Relaxed structures: Hf6TiN7

The amount of Zr in Hf6TiN7 was varied, by putting it in place of one Hf atom (site 1 of 3) in cells of 42 and 14 atoms. In each cell the atoms and the lattice relaxed.

Zr substituting for Hf (site 1 of 3) in Hf6TiN7 (R-3m), 5.56% Zr, relaxed in r2SCAN:
42
Lattice="4.7713 -2.7547 -0.0009 -4.7712 -2.7545 0.0005 1.5931 -0.9198 -18.1135" pbc="T T T"
N 1.592 -4.592 -16.902
N 0.003 -1.838 -16.894
N 3.184 -1.838 -16.894
Hf 0.006 -5.508 -15.644
Hf -1.592 -2.753 -15.644
Hf 1.592 -2.76 -15.644
N 0.001 -3.673 -14.32
N 3.183 -3.673 -14.319
N 1.592 -0.92 -14.319
Hf -1.587 -4.591 -12.992
Hf 1.592 -4.592 -12.989
Hf 0.002 -1.839 -12.992
N -1.588 -2.756 -11.686
N 1.592 -2.755 -11.686
N 4.773 -2.756 -11.687
Hf -3.18 -3.673 -10.375
Hf 0.001 -3.673 -10.375
Hf 3.181 -3.674 -10.376
N 1.592 -4.592 -9.06
N 0.001 -1.837 -9.06
N 3.182 -1.837 -9.06
Hf 0.002 -5.509 -7.744
Hf -1.586 -2.757 -7.744
Hf 1.591 -2.756 -7.744
N 0.001 -3.673 -6.433
N 3.181 -3.674 -6.43
N 1.591 -0.918 -6.429
Hf -1.585 -4.588 -5.125
Hf 1.586 -4.588 -5.126
Hf 0 -1.842 -5.125
N 4.772 -2.786 -3.813
N -1.616 -2.739 -3.812
N 1.618 -2.74 -3.813
Zr 0.001 -3.673 -2.47
Hf 3.182 -3.673 -2.46
Hf 1.591 -0.919 -2.46
N 1.619 -4.607 -1.191
N 3.153 -1.853 -1.191
N 0 -1.804 -1.19
Ti -0.001 -5.497 -0.003
Ti -1.579 -2.761 -0.002
Ti 1.579 -2.76 -0.003

Zr substituting for Hf (site 1 of 3) in Hf6TiN7 (R-3m), 5.56% Zr, relaxed in PBEsol:
42
Lattice="4.743 -2.7384 -0.0016 -4.7428 -2.7381 0.0008 1.5855 -0.9154 -18.0175" pbc="T T T"
N 1.585 -4.566 -16.827
N 0.004 -1.828 -16.821
N 3.166 -1.828 -16.822
Hf 0.006 -5.477 -15.563
Hf -1.58 -2.739 -15.562
Hf 1.584 -2.743 -15.563
N 0.003 -3.653 -14.246
N 3.166 -3.653 -14.247
N 1.584 -0.915 -14.246
Hf -1.577 -4.565 -12.928
Hf 1.584 -4.566 -12.926
Hf 0.003 -1.828 -12.928
N -1.578 -2.74 -11.626
N 1.584 -2.74 -11.627
N 4.746 -2.74 -11.627
Hf 0.002 -3.652 -10.32
Hf 3.164 -3.653 -10.321
Hf 1.583 -0.914 -10.32
N 1.584 -4.565 -9.012
N 0.002 -1.827 -9.011
N 3.164 -1.827 -9.012
Hf 0.003 -5.477 -7.703
Hf -1.577 -2.741 -7.702
Hf 1.582 -2.74 -7.703
N 0.002 -3.652 -6.397
N 3.163 -3.652 -6.395
N 1.583 -0.913 -6.394
Hf -1.576 -4.562 -5.092
Hf 1.578 -4.562 -5.094
Hf 0.001 -1.831 -5.092
N 4.744 -2.763 -3.787
N -1.601 -2.727 -3.786
N 1.603 -2.727 -3.787
Zr 0.001 -3.652 -2.454
Hf 3.163 -3.652 -2.45
Hf 1.582 -0.913 -2.449
N 1.605 -4.577 -1.173
N 0 -1.799 -1.173
N 3.139 -1.839 -1.173
Ti 0 -5.468 -0.001
Ti -1.573 -2.743 0
Ti 1.573 -2.743 -0.001

Zr substituting for Hf (site 1 of 3) in Hf6TiN7 (R-3m), 16.7% Zr, relaxed in r2SCAN (doubtful):
14
Lattice="-1.5912 2.7561 0 1.5912 2.7561 0 -1.5912 -0.9187 -18.1536" pbc="T T T"
N -1.591 0.919 -16.917
Hf -1.591 2.756 -15.661
N 0 1.837 -14.345
Hf -1.591 0.919 -13.016
N -1.591 2.756 -11.711
Hf 0 1.837 -10.401
N -1.591 0.919 -9.086
Hf -1.591 2.756 -7.774
N 0 1.837 -6.456
Hf 0 3.675 -5.146
N -1.591 2.756 -3.864
Zr 0 1.837 -2.47
N 0 3.675 -1.149
Ti 0 0 -0.004

Zr substituting for Hf (site 1 of 3) in Hf6TiN7 (R-3m), 16.7% Zr, relaxed in PBEsol:
14
Lattice="-1.5818 2.7397 0 1.5818 2.7397 0 -1.5818 -0.9132 -18.0485" pbc="T T T"
N -1.582 0.913 -16.838
Hf -1.582 2.74 -15.575
N 0 1.826 -14.265
Hf -1.582 0.913 -12.946
N -1.582 2.74 -11.645
Hf 0 1.826 -10.34
N -1.582 0.913 -9.032
Hf -1.582 2.74 -7.726
N 0 1.826 -6.416
Hf 0 3.653 -5.109
N -1.582 2.74 -3.827
Zr 0 1.826 -2.456
N 0 3.653 -1.14
Ti 0 0 0
